Computed properties of SnGeS2 (Cmc21)

SnGeS2 was derived from SnGeO2 (Cmc21; itself made from SnO by substitution) by replacing O by S.

How was it computed?
Structure relaxed by rev-vdW-DF2 in the program VASP. Also run on that structure: the hybrid HSE06 (VASP), SCAN (VASP) and LDA (GPAW).

Computing times, on virtual CPUs of a shared server
Method | k-points | One run
rev-vdW-DF2 (VASP) | 6×6×2 | not given
LDA (GPAW) | 6×6×2 | 4 min on 2 CPUs
SCAN (VASP) | 6×6×2 | not given
HSE06 (VASP) | 4×4×1 | not given
One run is the wall time to compute the 8-atom cell from scratch, at fixed geometry with those k-points, plus any analysis of its bands, orbitals and charges, which differs between methods.

A machine-learned potential finds that this structure, once disturbed, distorts and gains at least 33 meV per atom. The formation energy's elemental references include the S8 molecule. In rev-vdW-DF2, the valence edge lies off the points of symmetry and was only roughly located, which at times puts the hole mass 10% or more off.

Where are the atoms?
Orthorhombic, Cmc21 (No. 36), with a = 5.656 Å, b = 5.749 Å, c = 11.433 Å
S 4a (0, 0.375, 0.0209), 4a (0, 0.142, 0.7206)
Ge 4a (0, 0.429, 0.2291)
Sn 4a (0, 0.094, 0.4879)

Sn has 6 S at 2.68 to 3.34 Å; Ge has 4 S at 2.40 to 2.86 Å.

What does the calculation predict?
Property | Method and value
Band gap (eV) | rev-vdW-DF2 gives 0.79, HSE06 gives 1.36, SCAN gives 0.98, LDA gives 0.70
Formation energy (eV/atom) | rev-vdW-DF2 gives −0.458
Volume per atom (Å³) | rev-vdW-DF2 gives 23.24
Harmonic-mean electron mass (m_e) | rev-vdW-DF2 gives 0.306, SCAN gives 0.291, LDA gives 0.308
Harmonic-mean hole mass (m_e) | rev-vdW-DF2 gives 0.35, LDA gives 0.34

In rev-vdW-DF2 the gap is indirect; the conduction edge is mainly Sn p and Ge p.